Relaxed structures: CuWO4

In CuWO4, one Cu atom in 4 was replaced by Ti or Ru. All runs used one cell of 24 atoms, in which the atoms and the lattice relaxed.

CuWO4 (P-1), spin-polarized, not the ground state, relaxed in PBEsol:
{"group": "P-1", "cell": {"a": 4.693, "b": 4.866, "c": 5.875, "alpha": 87.43, "beta": 82.3, "gamma": 86.9}, "sites": [["Cu", "2i", 0.0065, 0.2485, 0.3461], ["O", "2i", 0.2336, 0.9051, 0.3811], ["O", "2i", 0.2482, 0.4314, 0.6505], ["O", "2i", 0.2824, 0.946, 0.9121], ["O", "2i", 0.2839, 0.4291, 0.1201], ["W", "2i", 0.4815, 0.2546, 0.8298]]}

Ti substituting for Cu in CuWO4 (P-1), 1 in 4, spin-polarized, not the ground state, relaxed in PBEsol:
24
Lattice="-4.4671 4.9456 0.2188 4.7791 4.8484 -0.353 4.2595 -0.118 -6.0099" pbc="T T T"
O 7.888 5.121 -5.571
O 5.813 6.911 -5.593
O 5.582 1.957 -5.391
O 3.172 5.108 -5.41
W 6.755 3.543 -5.174
W 2.126 3.59 -4.973
Cu 4.576 6.026 -4.176
O 5.671 4.353 -4.004
O 3.377 2.756 -3.9
Ti -0.05 6.073 -3.924
O 3.508 7.703 -3.912
O 1.016 4.45 -3.771
O 3.529 5.286 -2.373
O 1.143 6.799 -2.387
O 1.065 1.963 -2.179
Cu 4.604 3.616 -2.212
O -1.036 5.39 -2.235
Cu 0.015 3.636 -1.928
W 2.4 6.108 -1.262
W -2.144 6.111 -0.979
O 1.46 4.571 -0.71
O -1.273 2.786 -0.59
O -1.14 7.659 -0.587
O -3.198 4.594 -0.488

Ru substituting for Cu in CuWO4 (P-1), 1 in 4, spin-polarized, not the ground state, relaxed in PBEsol:
24
Lattice="-4.4805 5.031 0.2207 4.6897 4.842 -0.3526 4.2303 -0.1622 -5.9567" pbc="T T T"
O 7.726 5.104 -5.585
O 5.677 6.899 -5.539
O 5.559 1.898 -5.411
O 3.119 5.132 -5.357
W 6.665 3.505 -5.129
W 2.076 3.599 -4.905
Cu 4.48 6.031 -4.136
O 3.32 2.755 -3.855
O 5.562 4.274 -3.948
O 3.428 7.794 -3.856
O 0.972 4.47 -3.729
Ru -0.098 6.127 -3.746
O 3.444 5.326 -2.413
O 1.093 6.86 -2.35
O 1.031 1.934 -2.221
Cu 4.526 3.604 -2.209
O -1.106 5.429 -2.194
Cu -0.018 3.662 -1.925
W 2.365 6.119 -1.224
W -2.229 6.198 -0.937
O 1.378 4.572 -0.735
O -1.275 2.836 -0.574
O -1.19 7.755 -0.611
O -3.231 4.648 -0.474
